Relaxed structures: KLiS2

In KLiS2, every S atom was replaced by Se or Te. Each began in the structure of KLiS2, and the atoms and the lattice relaxed within its symmetry.

KLiS2 (P63/mmc), unstable to distortion according to a learned potential, relaxed in PBEsol (GPAW):
{"group": "P6_3/mmc", "cell": {"a": 4.254, "c": 11.85}, "sites": [["K", "2a", 0, 0, 0], ["Li", "2c", "1/3", "2/3", 0.25], ["S", "4f", "1/3", "2/3", 0.6607]]}

KLiSe2 (P63/mmc), unstable to distortion according to a learned potential, relaxed in PBEsol (GPAW):
{"group": "P6_3/mmc", "cell": {"a": 4.494, "c": 12.318}, "sites": [["K", "2a", 0, 0, 0], ["Li", "2c", "1/3", "2/3", 0.25], ["Se", "4f", "1/3", "2/3", 0.6531]]}

KLiTe2 (P63/mmc), unstable to distortion according to a learned potential, relaxed in PBEsol (GPAW):
{"group": "P6_3/mmc", "cell": {"a": 4.878, "c": 13.103}, "sites": [["K", "2a", 0, 0, 0], ["Li", "2c", "1/3", "2/3", 0.25], ["Te", "4f", "1/3", "2/3", 0.6449]]}

KLiSe2 (P63/mmc), held on the lattice of KLiS2, relaxed in PBEsol (GPAW):
{"group": "P6_3/mmc", "cell": {"a": 4.254, "c": 11.85}, "sites": [["K", "2a", 0, 0, 0], ["Li", "2c", "1/3", "2/3", 0.25], ["Se", "4f", "1/3", "2/3", 0.6505]]}
